Relaxed structures: Hf2Ta3Nb3C8

The amount of O in Hf2Ta3Nb3C8 was varied, by putting it in place of one C atom (site 1 of 8) in cells of 32 and 16 atoms. In each cell the atoms and the lattice relaxed.

Hf2Ta3Nb3C8 (Cm), relaxed in PBE:
{"group": "Cm", "cell": {"a": 20.959, "b": 3.198, "c": 5.533, "beta": 95.09}, "sites": [["C", "2a", 0.0655, 0, 0.6871], ["C", "2a", 0.0658, 0.5, 0.19], ["C", "2a", 0.1885, 0.5, 0.5628], ["C", "2a", 0.1885, 0, 0.0629], ["C", "2a", 0.3111, 0.5, 0.9329], ["C", "2a", 0.3119, 0, 0.4412], ["C", "2a", 0.4343, 0, 0.8101], ["C", "2a", 0.4344, 0.5, 0.3129], ["Hf", "2a", 0.0001, 0.5, 0.4998], ["Hf", "2a", 0.4999, 0.5, 0.0002], ["Nb", "2a", 0.1271, 0.5, 0.8762], ["Nb", "2a", 0.2503, 0.5, 0.2488], ["Nb", "2a", 0.3723, 0, 0.125], ["Ta", "2a", 0.1272, 0, 0.3751], ["Ta", "2a", 0.2498, 0, 0.7506], ["Ta", "2a", 0.3733, 0.5, 0.6244]]}

O substituting for C (site 1 of 8) in Hf2Ta3Nb3C8 (Cm), 6.25% O, relaxed in r2SCAN:
32
Lattice="0.4848 3.1893 -5.5031 -0.4853 3.1907 5.5039 10.4542 -1.5958 -0.0044" pbc="T T T"
Ta 5.606 1.591 -4.122
C 9.432 1.602 -3.789
Ta 2.998 3.088 -3.365
C 6.79 3.195 -3.103
Hf 10.658 3.19 -2.723
C 4.189 1.595 -2.448
Ta 7.982 1.594 -2.067
C 1.506 3.195 -1.725
Nb 5.313 0.039 -1.393
Nb 5.312 3.15 -1.39
C 9.182 -0.002 -1.039
C 9.188 3.19 -1.048
Nb 2.787 1.594 -0.795
Nb 2.716 4.787 -0.687
C 6.523 4.785 -0.352
C 6.544 1.594 -0.34
Hf 10.428 1.624 -0.026
Hf 10.425 4.754 -0.024
C 3.902 0.006 0.377
C 3.901 3.183 0.378
Nb 7.766 0.009 0.683
Nb 7.763 3.179 0.679
C 1.268 4.786 1.043
O 1.248 1.595 1.051
Ta 5.091 1.597 1.375
C 8.951 1.585 1.716
Ta 2.511 3.294 2.14
C 6.304 3.185 2.402
Hf 10.209 3.188 2.748
C 3.643 1.595 3.059
Ta 7.497 1.592 3.437
C 1.02 3.184 3.78

O substituting for C (site 1 of 8) in Hf2Ta3Nb3C8 (Cm), 6.25% O, relaxed in PBE:
32
Lattice="0.486 3.1963 -5.5154 -0.4867 3.198 5.5163 10.4781 -1.5998 -0.0049" pbc="T T T"
Ta 5.616 1.595 -4.131
C 9.448 1.604 -3.799
Ta 3.006 3.102 -3.379
C 6.804 3.202 -3.11
Hf 10.681 3.196 -2.728
C 4.194 1.598 -2.446
Ta 7.999 1.597 -2.073
C 1.514 3.201 -1.728
Nb 5.33 0.033 -1.394
Nb 5.33 3.162 -1.391
C 9.199 -0.003 -1.042
C 9.203 3.197 -1.049
Nb 2.793 1.598 -0.792
Nb 2.721 4.797 -0.688
C 6.538 4.796 -0.353
C 6.559 1.597 -0.341
Hf 10.45 1.628 -0.026
Hf 10.447 4.764 -0.025
C 3.913 0.006 0.372
C 3.911 3.19 0.374
Nb 7.779 0.008 0.683
Nb 7.777 3.187 0.679
C 1.274 4.796 1.044
O 1.259 1.599 1.054
Ta 5.105 1.601 1.377
C 8.967 1.589 1.719
Ta 2.518 3.295 2.139
C 6.318 3.192 2.407
Hf 10.233 3.195 2.754
C 3.655 1.599 3.071
Ta 7.513 1.596 3.444
C 1.027 3.192 3.79

O substituting for C (site 1 of 8) in Hf2Ta3Nb3C8 (Cm), 12.5% O, relaxed in r2SCAN:
16
Lattice="0 3.179 0 0.4841 0 -5.5124 -10.4751 -1.5895 0.0006" pbc="T T T"
C -6.108 1.589 -5.115
Nb -2.194 1.589 -4.83
O -8.757 0 -4.467
Ta -4.866 0 -4.135
C -1.012 0 -3.798
Ta -7.419 1.589 -3.298
C -3.671 1.589 -3.106
Hf 0.204 1.589 -2.722
C -6.289 0 -2.458
Ta -2.471 0 -2.059
C -8.982 1.589 -1.728
Nb -5.163 1.589 -1.383
C -1.266 1.589 -1.043
Nb -7.7 0 -0.802
C -3.935 0 -0.343
Hf -0.066 0 -0.049

O substituting for C (site 1 of 8) in Hf2Ta3Nb3C8 (Cm), 12.5% O, relaxed in PBE:
16
Lattice="0 3.187 0 0.4841 0 -5.5259 -10.5026 -1.5935 -0.0018" pbc="T T T"
C -6.122 1.593 -5.136
Nb -2.206 1.593 -4.842
O -8.776 0 -4.483
Ta -4.88 0 -4.146
C -1.022 0 -3.808
Ta -7.437 1.594 -3.317
C -3.682 1.594 -3.114
Hf 0.204 1.593 -2.729
C -6.307 0 -2.455
Ta -2.481 0 -2.066
C -8.998 1.593 -1.733
Nb -5.17 1.594 -1.386
C -1.277 1.593 -1.046
Nb -7.721 0 -0.8
C -3.945 0 -0.345
Hf -0.07 0 -0.05
